Y3AuZn2 (P-3m1)

The starting structure is a calculated one from the Alexandria database (agm005709307).

How was it computed?
The DFT code relaxed the cell in r2SCAN, with the DFT code's soft PAW datasets, plane waves to 500 eV, Gaussian smearing of 0.1 eV. A copy was also relaxed with the hybrid HSE06.

Computing times, on virtual CPUs of a shared AMD EPYC server
Method | k-points | One run
r2SCAN | 8×8×6 | 41 s on 1 CPU
r2SCAN+SOC | 8×8×6 | 2.2 min on 2 CPUs
HSE12s | 7×7×5 | 41 s on 4 CPUs
HSE06 | 7×7×5 | 37 s on 4 CPUs
One run is the wall time to compute the 6-atom cell from scratch, at fixed geometry with those k-points, plus any analysis of its bands, orbitals and charges, which differs between methods.

The plasma energy is the unscreened one, from the bands' slopes on the Fermi surface, which was sampled on a fine grid of its own, and not on the k-mesh. It is not the plasmon's energy, which is shifted by transitions between bands. Among metals that have been measured, Drude fits to optical data mostly come within 10% of such values for simple and noble metals. They are up to about 40% lower for transition metals and their compounds, and lower still for strongly correlated ones. The mean over directions is a root mean square. Spin-orbit coupling can matter with Au: in tests on metals with 5d elements, it lowered the plasma energy by 5% typically and 17% at most. The resistivity is only the part that phonons cause in a perfect, ordered crystal, by the Boltzmann equation with harmonic phonons and no thermal expansion. In tests, half of 74 compounds measured 1.1 to 2 times r2SCAN's value, or 1.2 to 2.1 times PBEsol's, in part from their defects. A quarter measured more, carbides often several times as much, and a few about a third less than was computed. Spin-orbit coupling is left out, and can matter with Au: in tests with Ta, W, Re, Ir and Pt, leaving it out put the resistivity 4 to 36% low. The mean over directions is the inverse of the mean conductivity, and is near a polycrystal's value. HSE06 tends to make a metal's bands too wide and its moments too large, so a GGA is often nearer to measurement.

Where are the atoms?
{"space_group": "P-3m1 (No. 164)", "abc_angstrom": [5.047, 5.047, 6.194], "angles": [90, 90, 120], "sites": [["Zn", "2d", 0.6667, 0.3333, 0.1505], ["Y", "1a", 0, 0, 0], ["Y", "2d", 0.3333, 0.6667, 0.3371], ["Au", "1b", 0, 0, 0.5]]}

What is known of its stability?
At 0 K, r2SCAN finds no imaginary vibration in a supercell of 48 atoms.

What does the calculation predict?
Property | Method and value
Formation energy (eV/atom) | r2SCAN gives −0.585, HSE06 gives −0.568
Volume per atom (Å³) | r2SCAN gives 22.77, HSE06 gives 23.14
Resistivity from phonons at 300 K (mean over directions), in μΩ cm | r2SCAN gives 51.9
Drude plasma energy (mean over directions), in eV | r2SCAN gives 3.82

It has no band gap in r2SCAN. It has none in HSE12s or HSE06 either.